Relaxed structures: Li2AgAsSeS3

Biaxial strain was applied to Li2AgAsSeS3 in the (100) plane. Positive strain is tensile. Indices refer to the conventional cell of the ordered crystal (Cm). On the tetragonal axes of the simpler crystal in which Se and S aren't told apart, (100) is of the type {112}. The atoms and the rest of the lattice relaxed, so that the only stress is the imposed one.

Li2AgAsSeS3 (Cm), relaxed in HSE06 (VASP):
{"group": "Cm", "cell": {"a": 8.141, "b": 8.082, "c": 6.638, "beta": 127.27}, "sites": [["Ag", "2a", 0.4966, 0.5, 0.9888], ["As", "2a", 0.4928, 0, 0.9957], ["Li", "4b", 0.0081, 0.2639, 0.5109], ["S", "2a", 0.3935, 0, 0.2344], ["S", "4b", 0.3751, 0.2161, 0.7496], ["Se", "2a", 0.3508, 0.5, 0.2599]]}

Li2AgAsSeS3 (Cm), relaxed in r2SCAN (VASP):
{"group": "Cm", "cell": {"a": 8.114, "b": 8.056, "c": 6.619, "beta": 127.18}, "sites": [["Ag", "2a", 0.4942, 0.5, 0.9879], ["As", "2a", 0.4923, 0, 0.9962], ["Li", "4b", 0.0094, 0.2639, 0.5104], ["S", "2a", 0.3898, 0, 0.234], ["S", "4b", 0.3759, 0.2182, 0.7493], ["Se", "2a", 0.3529, 0.5, 0.2624]]}

Li2AgAsSeS3 (Cm), -2.4% biaxial strain in the (100) plane, relaxed in HSE06 (VASP):
{"group": "Cm", "cell": {"a": 8.165, "b": 7.888, "c": 6.477, "beta": 126.06}, "sites": [["Ag", "2a", 0.0019, 0, 0.991], ["As", "2a", 0.4912, 0, 0.9961], ["Li", "4b", 0.0142, 0.2613, 0.5145], ["S", "2a", 0.3906, 0, 0.2394], ["S", "4b", 0.3729, 0.2189, 0.7447], ["Se", "2a", 0.342, 0.5, 0.2552]]}

Li2AgAsSeS3 (Cm), -2.4% biaxial strain in the (100) plane, relaxed in PBEsol (GPAW):
{"group": "Cm", "cell": {"a": 7.986, "b": 7.717, "c": 6.504, "beta": 124.32}, "sites": [["Ag", "2a", 0.4876, 0.5, 0.9926], ["As", "2a", 0.4881, 0, 0.9963], ["Li", "4b", 0.0237, 0.2676, 0.5116], ["S", "2a", 0.3695, 0, 0.2279], ["S", "4b", 0.382, 0.226, 0.7469], ["Se", "2a", 0.3435, 0.5, 0.2662]]}

Li2AgAsSeS3 (Cm), -2.4% biaxial strain in the (100) plane, relaxed in r2SCAN (VASP):
{"group": "Cm", "cell": {"a": 8.141, "b": 7.86, "c": 6.463, "beta": 125.9}, "sites": [["Ag", "2a", 0.4995, 0.5, 0.9906], ["As", "2a", 0.4904, 0, 0.9963], ["Li", "4b", 0.0163, 0.2617, 0.5145], ["S", "2a", 0.3864, 0, 0.2385], ["S", "4b", 0.3738, 0.2208, 0.7441], ["Se", "2a", 0.3435, 0.5, 0.2574]]}

Li2AgAsSeS3 (Cm), -1.2% biaxial strain in the (100) plane, relaxed in HSE06 (VASP):
{"group": "Cm", "cell": {"a": 8.154, "b": 7.985, "c": 6.557, "beta": 126.71}, "sites": [["Ag", "2a", 0.499, 0.5, 0.9892], ["As", "2a", 0.4922, 0, 0.9961], ["Li", "4b", 0.011, 0.2625, 0.5129], ["S", "2a", 0.3922, 0, 0.237], ["S", "4b", 0.3739, 0.2175, 0.7471], ["Se", "2a", 0.3467, 0.5, 0.2576]]}

Li2AgAsSeS3 (Cm), -1.2% biaxial strain in the (100) plane, relaxed in PBEsol (GPAW):
{"group": "Cm", "cell": {"a": 8.003, "b": 7.812, "c": 6.583, "beta": 125.5}, "sites": [["Ag", "2a", 0.4889, 0.5, 0.9878], ["As", "2a", 0.4912, 0, 0.9975], ["Li", "4b", 0.0171, 0.2673, 0.5126], ["S", "2a", 0.3756, 0, 0.2282], ["S", "4b", 0.3795, 0.2244, 0.7486], ["Se", "2a", 0.3512, 0.5, 0.2641]]}

Li2AgAsSeS3 (Cm), -1.2% biaxial strain in the (100) plane, relaxed in r2SCAN (VASP):
{"group": "Cm", "cell": {"a": 8.123, "b": 7.956, "c": 6.543, "beta": 126.63}, "sites": [["Ag", "2a", 0.499, 0.5, 0.9897], ["As", "2a", 0.4923, 0, 0.9964], ["Li", "4b", 0.0106, 0.2636, 0.5117], ["S", "2a", 0.3897, 0, 0.237], ["S", "4b", 0.3741, 0.2197, 0.7469], ["Se", "2a", 0.3496, 0.5, 0.2598]]}

Li2AgAsSeS3 (Cm), +1.2% biaxial strain in the (100) plane, relaxed in HSE06 (VASP):
{"group": "Cm", "cell": {"a": 8.127, "b": 8.179, "c": 6.656, "beta": 127.09}, "sites": [["Ag", "2a", 0.006, 0, 0.01], ["As", "2a", 0.4982, 0, 0.0051], ["Li", "4b", 0.4962, 0.2643, 0.4914], ["S", "2a", 0.1626, 0, 0.7673], ["S", "4b", 0.1238, 0.2851, 0.248], ["Se", "2a", 0.0932, 0.5, 0.7388]]}

Li2AgAsSeS3 (Cm), +1.2% biaxial strain in the (100) plane, relaxed in PBEsol (GPAW):
{"group": "Cm", "cell": {"a": 8.0, "b": 8.002, "c": 6.648, "beta": 126.14}, "sites": [["Ag", "2a", 0.4942, 0.5, 0.985], ["As", "2a", 0.0026, 0.5, 0.9973], ["Li", "4b", 0.0045, 0.2328, 0.5101], ["S", "2a", 0.3427, 0.5, 0.2281], ["S", "4b", 0.3754, 0.2222, 0.7529], ["Se", "2a", 0.4008, 0, 0.2638]]}

Li2AgAsSeS3 (Cm), +1.2% biaxial strain in the (100) plane, relaxed in r2SCAN (VASP):
{"group": "Cm", "cell": {"a": 8.106, "b": 8.149, "c": 6.626, "beta": 127.03}, "sites": [["Ag", "2a", 0.494, 0.5, 0.988], ["As", "2a", 0.0019, 0.5, 0.9956], ["Li", "4b", 0.0041, 0.2339, 0.5087], ["S", "2a", 0.3392, 0.5, 0.232], ["S", "4b", 0.3753, 0.2171, 0.7514], ["Se", "2a", 0.406, 0, 0.2643]]}

Li2AgAsSeS3 (Cm), +2.4% biaxial strain in the (100) plane, relaxed in HSE06 (VASP):
{"group": "Cm", "cell": {"a": 8.117, "b": 8.276, "c": 6.614, "beta": 126.22}, "sites": [["Ag", "2a", 0.4956, 0.5, 0.9921], ["As", "2a", 0.0007, 0.5, 0.9937], ["Li", "4b", 0.0051, 0.2357, 0.5065], ["S", "2a", 0.3338, 0.5, 0.2312], ["S", "4b", 0.3778, 0.2136, 0.7541], ["Se", "2a", 0.4041, 0, 0.2617]]}

Li2AgAsSeS3 (Cm), +2.4% biaxial strain in the (100) plane, relaxed in PBEsol (GPAW):
{"group": "Cm", "cell": {"a": 7.991, "b": 8.097, "c": 6.586, "beta": 125.2}, "sites": [["Ag", "2a", 0.4939, 0.5, 0.986], ["As", "2a", 0.0009, 0.5, 0.9964], ["Li", "4b", 0.0074, 0.2329, 0.5076], ["S", "2a", 0.3382, 0.5, 0.228], ["S", "4b", 0.3779, 0.2213, 0.7551], ["Se", "2a", 0.3964, 0, 0.2642]]}

Li2AgAsSeS3 (Cm), +2.4% biaxial strain in the (100) plane, relaxed in r2SCAN (VASP):
{"group": "Cm", "cell": {"a": 8.103, "b": 8.246, "c": 6.584, "beta": 126.2}, "sites": [["Ag", "2a", 0.4948, 0.5, 0.9886], ["As", "2a", 0.0012, 0.5, 0.9946], ["Li", "4b", 0.0057, 0.2351, 0.5076], ["S", "2a", 0.336, 0.5, 0.231], ["S", "4b", 0.3769, 0.2158, 0.7534], ["Se", "2a", 0.4028, 0, 0.2638]]}

Li2AgAsSeS3 (Cm), +2.4% biaxial strain in the (100) plane, other dimensions held, relaxed in HSE06 (VASP):
{"group": "Cm", "cell": {"a": 8.21, "b": 8.276, "c": 6.711, "beta": 126.96}, "sites": [["Ag", "2a", 0.4948, 0.5, 0.9932], ["As", "2a", 0.0012, 0.5, 0.9938], ["Li", "4b", 0.0046, 0.2361, 0.5083], ["S", "2a", 0.334, 0.5, 0.2302], ["S", "4b", 0.3778, 0.2135, 0.7544], ["Se", "2a", 0.4053, 0, 0.2575]]}

Li2AgAsSeS3 (Cm), +2.4% biaxial strain in the (100) plane, other dimensions held, relaxed in PBEsol (GPAW):
{"group": "Cm", "cell": {"a": 8.074, "b": 8.097, "c": 6.73, "beta": 126.03}, "sites": [["Ag", "2a", 0.493, 0.5, 0.9875], ["As", "2a", 0.0022, 0.5, 0.9963], ["Li", "4b", 0.0051, 0.2341, 0.5093], ["S", "2a", 0.3401, 0.5, 0.2268], ["S", "4b", 0.3781, 0.2212, 0.7564], ["Se", "2a", 0.3983, 0, 0.258]]}

Li2AgAsSeS3 (Cm), +2.4% biaxial strain in the (100) plane, other dimensions held, relaxed in r2SCAN (VASP):
{"group": "Cm", "cell": {"a": 8.184, "b": 8.246, "c": 6.701, "beta": 126.93}, "sites": [["Ag", "2a", 0.0053, 0, 0.009], ["As", "2a", 0.4983, 0, 0.0055], ["Li", "4b", 0.4961, 0.2651, 0.4917], ["S", "2a", 0.1633, 0, 0.7703], ["S", "4b", 0.1229, 0.2842, 0.2458], ["Se", "2a", 0.0952, 0.5, 0.7403]]}
